Relaxed structures: GdScO3

In GdScO3, every Sc atom was replaced by Ti, Y, La or Lu. Each began in the structure of GdScO3, and the atoms and the lattice relaxed within its symmetry.

GdScO3 (P63/mmc), spin-polarized, unstable to distortion according to a learned potential, relaxed in r2SCAN (VASP):
{"group": "P6_3/mmc", "cell": {"a": 3.615, "c": 12.325}, "sites": [["Gd", "2a", 0, 0, 0], ["O", "2b", 0, 0, 0.25], ["O", "4f", "1/3", "2/3", 0.0833], ["Sc", "2c", "1/3", "2/3", 0.25]]}

GdTiO3 (P63/mmc), spin-polarized, unstable to distortion according to a learned potential, relaxed in r2SCAN (VASP):
{"group": "P6_3/mmc", "cell": {"a": 3.562, "c": 11.915}, "sites": [["Gd", "2a", 0, 0, 0], ["O", "2b", 0, 0, 0.25], ["O", "4f", "1/3", "2/3", 0.086], ["Ti", "2c", "1/3", "2/3", 0.25]]}

GdLaO3 (P63/mmc), spin-polarized, unstable to distortion according to a learned potential, relaxed in r2SCAN (VASP):
{"group": "P6_3/mmc", "cell": {"a": 3.88, "c": 13.35}, "sites": [["Gd", "2a", 0, 0, 0], ["La", "2c", "1/3", "2/3", 0.25], ["O", "2b", 0, 0, 0.25], ["O", "4f", "1/3", "2/3", 0.0712]]}

GdLuO3 (P63/mmc), held on the lattice of GdScO3, spin-polarized, relaxed in PBEsol (VASP):
{"group": "P6_3/mmc", "cell": {"a": 3.593, "c": 12.23}, "sites": [["Gd", "2a", 0, 0, 0], ["Lu", "2c", "1/3", "2/3", 0.25], ["O", "2b", 0, 0, 0.25], ["O", "4f", "1/3", "2/3", 0.0775]]}

GdLuO3 (P63/mmc), held on the lattice of GdScO3, spin-polarized, relaxed in r2SCAN (VASP):
{"group": "P6_3/mmc", "cell": {"a": 3.615, "c": 12.323}, "sites": [["Gd", "2a", 0, 0, 0], ["Lu", "2c", "1/3", "2/3", 0.25], ["O", "2b", 0, 0, 0.25], ["O", "4f", "1/3", "2/3", 0.0779]]}
